RbInH2O2 (Amm2)

This crystal was modelled from NaLiH2O2 (Amm2; itself made from NaOH by substitution) by replacing Na by K, then replacing Li by In, then replacing K by Rb.

rev-vdW-DF2: plane-wave DFT (VASP), gave the structure

Computing times, on virtual CPUs of a shared server
Method | k-points | One run
rev-vdW-DF2 (VASP) | 9×10×10 | 2.9 min on 8 CPUs
One run is the wall time to compute the 6-atom cell from scratch, at fixed geometry with those k-points, plus any analysis of its bands, orbitals and charges, which differs between methods.

A machine-learned potential finds that this structure, once disturbed, distorts and gains at least 111 meV per atom.

The crystal is orthorhombic (Amm2). Its primitive cell in fractional coordinates:
a, b, c = 4.101, 6.214, 6.214 Å; α, β, γ = 38.57°, 90°, 90°
H 0 0.9234 0.9234
H 0.5 0.067 0.067
In 0 0.6486 0.6486
O 0.5 0.1502 0.1502
O 0 0.8399 0.8399
Rb 0.5 0.3709 0.3709

Rb has 5 O at 2.59 to 2.92 Å.

Formation energy (eV/atom): rev-vdW-DF2 gives −1.069
Volume per atom (Å³): rev-vdW-DF2 gives 16.45